Crystal record: GdRu2BGe (Cmcm)

The starting structure is that of GdRu2SiC (Cmcm), with Si replaced by Ge, and C replaced by B.

Method
VASP relaxed the atoms and the lattice in PBE+U, with PBE PAW potentials (B, Ge_d, Ru_pv, Gd), a 520 eV cutoff, Gaussian smearing of 0.1 eV, U = 6 eV on Gd f and 7×7×4 k-points along the computed cell's own vectors. The spins are collinear and spin–orbit coupling is left out, so no moment has an orbital part. An atom's moment is the part within a sphere round it, so the atoms' moments needn't add up to the cell's. In a test, a search of spin orders like the one below ended with antiparallel spins for three in four known antiferromagnets, and with parallel ones for seven in eight ferromagnets.

Computing times, on virtual CPUs of a shared server
Method | k-points | Work | Runs | Total CPU time
PBE+U (VASP) | 7×7×4 | 1 cell of 10 atoms, relaxed | 7 | 25 h
A total includes any relaxation, mostly from another method's geometry, and further runs for band edges, spin states, other properties or references, whose cells and meshes can differ.

The PBE+U formation energy is against the pure elements, each relaxed by the same method, and has no fitted corrections. In a test on known compounds, such values lay typically 0.05 eV per atom from measured enthalpies, and over 0.18 in one case of ten. It doesn't show whether the crystal is stable against other compounds.

Results
Property | Method and value
Net spin moment of the 10-atom cell | PBE+U gives 14.66 μB
Formation energy | PBE+U gives −0.467 eV/atom
Volume | PBE+U gives 16.42 Å³ per atom

In PBE+U the state given has parallel spins, and no gap or one of under 0.1 eV. Its spins started with sizes of 7 μB on Gd. The crystal was first relaxed from a start with parallel spins, and one other pattern of signs was then tried at that geometry. The first state is the one given. The other had antiparallel spins that cancel, and lay 6 meV per atom of Gd above it. So small a difference leaves the true order open. The relaxation kept the symmetry of the atoms and their starting spins. Any distortions of under 0.02 Å were then averaged out.

Structure
The crystal is orthorhombic, Cmcm (No. 63), with a = 4.027 Å, b = 11.148 Å, c = 7.313 Å. These and the sites are of the conventional cell, and the computed one has 10 atoms.

Element | Site | Position | Spin moment in PBE+U (μB)
B | 4b | 0, 1/2, 0 | −0.01
Ge | 4c | 0, 0.2287, 1/4 | 0.01
Ru | 8f | 0, 0.6692, 0.0606 | 0.03
Gd | 4c | 0, 0.0495, 3/4 | 6.91